Relaxed structures: YAgSn2S4

A uniaxial stress strained YAgSn2S4 along [001]. Positive strain is tensile. Indices refer to the conventional cell of the ordered crystal (P2/m). The atoms and the rest of the lattice relaxed, so that the only stress is the imposed one.

YAgSn2S4 (P2/m), -2% uniaxial strain along [001], relaxed in r2SCAN (our DFT code):
{"group": "P2/m", "cell": {"a": 6.924, "b": 4.038, "c": 6.968, "beta": 109.08}, "sites": [["Ag", "1a", 0, 0, 0], ["S", "2m", 0.263, 0, 0.7656], ["S", "2n", 0.2521, 0.5, 0.2368], ["Sn", "1f", 0, 0.5, 0.5], ["Sn", "1g", 0.5, 0, 0.5], ["Y", "1e", 0.5, 0.5, 0]]}

YAgSn2S4 (P2/m), -2% uniaxial strain along [001], relaxed in PBEsol (our DFT code):
{"group": "P2/m", "cell": {"a": 6.804, "b": 3.981, "c": 6.93, "beta": 109.4}, "sites": [["Ag", "1a", 0, 0, 0], ["S", "2m", 0.2617, 0, 0.7651], ["S", "2n", 0.2472, 0.5, 0.2331], ["Sn", "1f", 0, 0.5, 0.5], ["Sn", "1g", 0.5, 0, 0.5], ["Y", "1e", 0.5, 0.5, 0]]}

YAgSn2S4 (P2/m), -2% uniaxial strain along [001], relaxed in LDA (CP2K):
{"group": "P2/m", "cell": {"a": 6.748, "b": 3.944, "c": 6.873, "beta": 109.54}, "sites": [["Ag", "1a", 0, 0, 0], ["S", "2m", 0.2627, 0, 0.7651], ["S", "2n", 0.2459, 0.5, 0.2314], ["Sn", "1f", 0, 0.5, 0.5], ["Sn", "1g", 0.5, 0, 0.5], ["Y", "1e", 0.5, 0.5, 0]]}

YAgSn2S4 (P2/m), -1% uniaxial strain along [001], relaxed in r2SCAN (our DFT code):
{"group": "P2/m", "cell": {"a": 6.889, "b": 4.029, "c": 7.039, "beta": 109.11}, "sites": [["Ag", "1a", 0, 0, 0], ["S", "2m", 0.2631, 0, 0.7652], ["S", "2n", 0.252, 0.5, 0.2367], ["Sn", "1f", 0, 0.5, 0.5], ["Sn", "1g", 0.5, 0, 0.5], ["Y", "1e", 0.5, 0.5, 0]]}

YAgSn2S4 (P2/m), -1% uniaxial strain along [001], relaxed in PBEsol (our DFT code):
{"group": "P2/m", "cell": {"a": 6.763, "b": 3.972, "c": 7.0, "beta": 109.42}, "sites": [["Ag", "1a", 0, 0, 0], ["S", "2m", 0.2618, 0, 0.7647], ["S", "2n", 0.2472, 0.5, 0.2331], ["Sn", "1f", 0, 0.5, 0.5], ["Sn", "1g", 0.5, 0, 0.5], ["Y", "1e", 0.5, 0.5, 0]]}

YAgSn2S4 (P2/m), -1% uniaxial strain along [001], relaxed in LDA (CP2K):
{"group": "P2/m", "cell": {"a": 6.707, "b": 3.936, "c": 6.943, "beta": 109.53}, "sites": [["Ag", "1a", 0, 0, 0], ["S", "2m", 0.2628, 0, 0.7648], ["S", "2n", 0.2459, 0.5, 0.2315], ["Sn", "1f", 0, 0.5, 0.5], ["Sn", "1g", 0.5, 0, 0.5], ["Y", "1e", 0.5, 0.5, 0]]}

YAgSn2S4 (P2/m), +1% uniaxial strain along [001], relaxed in r2SCAN (our DFT code):
{"group": "P2/m", "cell": {"a": 6.821, "b": 4.011, "c": 7.182, "beta": 109.26}, "sites": [["Ag", "1a", 0, 0, 0], ["S", "2m", 0.2633, 0, 0.7645], ["S", "2n", 0.2518, 0.5, 0.2362], ["Sn", "1f", 0, 0.5, 0.5], ["Sn", "1g", 0.5, 0, 0.5], ["Y", "1e", 0.5, 0.5, 0]]}

YAgSn2S4 (P2/m), +1% uniaxial strain along [001], relaxed in PBEsol (our DFT code):
{"group": "P2/m", "cell": {"a": 6.684, "b": 3.956, "c": 7.142, "beta": 109.53}, "sites": [["Ag", "1a", 0, 0, 0], ["S", "2m", 0.2619, 0, 0.7641], ["S", "2n", 0.247, 0.5, 0.2329], ["Sn", "1f", 0, 0.5, 0.5], ["Sn", "1g", 0.5, 0, 0.5], ["Y", "1e", 0.5, 0.5, 0]]}

YAgSn2S4 (P2/m), +1% uniaxial strain along [001], relaxed in LDA (CP2K):
{"group": "P2/m", "cell": {"a": 6.626, "b": 3.921, "c": 7.083, "beta": 109.62}, "sites": [["Ag", "1a", 0, 0, 0], ["S", "2m", 0.2628, 0, 0.7642], ["S", "2n", 0.2457, 0.5, 0.2314], ["Sn", "1f", 0, 0.5, 0.5], ["Sn", "1g", 0.5, 0, 0.5], ["Y", "1e", 0.5, 0.5, 0]]}

YAgSn2S4 (P2/m), +2% uniaxial strain along [001], relaxed in r2SCAN (our DFT code):
{"group": "P2/m", "cell": {"a": 6.789, "b": 4.003, "c": 7.253, "beta": 109.38}, "sites": [["Ag", "1a", 0, 0, 0], ["S", "2m", 0.2634, 0, 0.7641], ["S", "2n", 0.2517, 0.5, 0.2359], ["Sn", "1f", 0, 0.5, 0.5], ["Sn", "1g", 0.5, 0, 0.5], ["Y", "1e", 0.5, 0.5, 0]]}

YAgSn2S4 (P2/m), +2% uniaxial strain along [001], relaxed in PBEsol (our DFT code):
{"group": "P2/m", "cell": {"a": 6.645, "b": 3.949, "c": 7.213, "beta": 109.62}, "sites": [["Ag", "1a", 0, 0, 0], ["S", "2m", 0.2619, 0, 0.7638], ["S", "2n", 0.2468, 0.5, 0.2328], ["Sn", "1f", 0, 0.5, 0.5], ["Sn", "1g", 0.5, 0, 0.5], ["Y", "1e", 0.5, 0.5, 0]]}

YAgSn2S4 (P2/m), +2% uniaxial strain along [001], relaxed in LDA (CP2K):
{"group": "P2/m", "cell": {"a": 6.587, "b": 3.914, "c": 7.153, "beta": 109.71}, "sites": [["Ag", "1a", 0, 0, 0], ["S", "2m", 0.2627, 0, 0.764], ["S", "2n", 0.2455, 0.5, 0.2313], ["Sn", "1f", 0, 0.5, 0.5], ["Sn", "1g", 0.5, 0, 0.5], ["Y", "1e", 0.5, 0.5, 0]]}

YAgSn2S4 (P2/m), +2% uniaxial strain along [001], other dimensions held, relaxed in r2SCAN (our DFT code):
{"group": "P2/m", "cell": {"a": 6.868, "b": 4.02, "c": 7.253, "beta": 109.52}, "sites": [["Ag", "1a", 0, 0, 0], ["S", "2m", 0.2645, 0, 0.7639], ["S", "2n", 0.2521, 0.5, 0.2353], ["Sn", "1f", 0, 0.5, 0.5], ["Sn", "1g", 0.5, 0, 0.5], ["Y", "1e", 0.5, 0.5, 0]]}

YAgSn2S4 (P2/m), +2% uniaxial strain along [001], other dimensions held, relaxed in PBEsol (our DFT code):
{"group": "P2/m", "cell": {"a": 6.738, "b": 3.964, "c": 7.212, "beta": 109.82}, "sites": [["Ag", "1a", 0, 0, 0], ["S", "2m", 0.2634, 0, 0.7633], ["S", "2n", 0.247, 0.5, 0.2318], ["Sn", "1f", 0, 0.5, 0.5], ["Sn", "1g", 0.5, 0, 0.5], ["Y", "1e", 0.5, 0.5, 0]]}

YAgSn2S4 (P2/m), +2% uniaxial strain along [001], other dimensions held, relaxed in LDA (CP2K):
{"group": "P2/m", "cell": {"a": 6.681, "b": 3.928, "c": 7.153, "beta": 109.92}, "sites": [["Ag", "1a", 0, 0, 0], ["S", "2m", 0.2643, 0, 0.7635], ["S", "2n", 0.2456, 0.5, 0.2302], ["Sn", "1f", 0, 0.5, 0.5], ["Sn", "1g", 0.5, 0, 0.5], ["Y", "1e", 0.5, 0.5, 0]]}
